Relaxed structures: NbSiC2

One point defect at a time was put into NbSiC2: Si vacancy (site 2 of 2); Nb vacancy (site 1 of 2); Nb vacancy (site 2 of 2). The perfect cell has 32 atoms. Its lattice was held, and the atoms relaxed.

A neutral Si vacancy (site 2 of 2) in NbSiC2 (P3m1), 32-atom cell, relaxed in PBEsol (VASP):
{"group": "P3m1", "cell": {"a": 6.392, "c": 10.939}, "sites": [["C", "1a", 0, 0, 0.4976], ["C", "1a", 0, 0, 0.9765], ["C", "1b", "1/3", "2/3", 0.7531], ["C", "1c", "2/3", "1/3", 0.2531], ["C", "3d", 0.0032, 0.5016, 0.9823], ["C", "3d", 0.1677, 0.3353, 0.2485], ["C", "3d", 0.384, 0.192, 0.7602], ["C", "3d", 0.5009, 0.0018, 0.5255], ["Nb", "1a", 0, 0, 0.179], ["Nb", "1c", "2/3", "1/3", 0.4417], ["Nb", "3d", 0.1697, 0.3393, 0.438], ["Nb", "3d", 0.5012, 0.0024, 0.1768], ["Si", "1b", "1/3", "2/3", 0.9301], ["Si", "3d", 0.004, 0.502, 0.6971], ["Si", "3d", 0.3361, 0.168, 0.9305]]}

A neutral Nb vacancy (site 1 of 2) in NbSiC2 (P3m1), 32-atom cell, relaxed in PBEsol (VASP):
{"group": "P3m1", "cell": {"a": 6.392, "c": 10.939}, "sites": [["C", "1a", 0, 0, 0.2438], ["C", "1b", "1/3", "2/3", 0.5271], ["C", "1b", "1/3", "2/3", 0.9793], ["C", "1c", "2/3", "1/3", 0.7535], ["C", "3d", 0.1662, 0.3323, 0.7519], ["C", "3d", 0.3337, 0.1668, 0.9804], ["C", "3d", 0.3533, 0.1767, 0.5255], ["C", "3d", 0.5007, 0.0014, 0.2507], ["Nb", "1b", "1/3", "2/3", 0.1743], ["Nb", "3d", 0.3282, 0.1641, 0.1776], ["Nb", "3d", 0.5013, 0.0026, 0.4442], ["Si", "1b", "1/3", "2/3", 0.7005], ["Si", "1c", "2/3", "1/3", 0.9271], ["Si", "3d", 0.1655, 0.3311, 0.9274], ["Si", "3d", 0.3347, 0.1673, 0.6965]]}

A neutral Nb vacancy (site 2 of 2) in NbSiC2 (P3m1), 32-atom cell, relaxed in PBEsol (VASP):
{"group": "P3m1", "cell": {"a": 6.392, "c": 10.939}, "sites": [["C", "1a", 0, 0, 0.5291], ["C", "1a", 0, 0, 0.9659], ["C", "1b", "1/3", "2/3", 0.7502], ["C", "1c", "2/3", "1/3", 0.2475], ["C", "3d", 0.0001, 0.5001, 0.5215], ["C", "3d", 0.0007, 0.5004, 0.9811], ["C", "3d", 0.1656, 0.3313, 0.2557], ["C", "3d", 0.3366, 0.1683, 0.7508], ["Nb", "1c", "2/3", "1/3", 0.4355], ["Nb", "3d", 0.0111, 0.5055, 0.1796], ["Nb", "3d", 0.1632, 0.3264, 0.4393], ["Si", "1a", 0, 0, 0.7051], ["Si", "1b", "1/3", "2/3", 0.9297], ["Si", "3d", 0.3302, 0.1651, 0.93], ["Si", "3d", 0.5003, 0.0006, 0.6982]]}
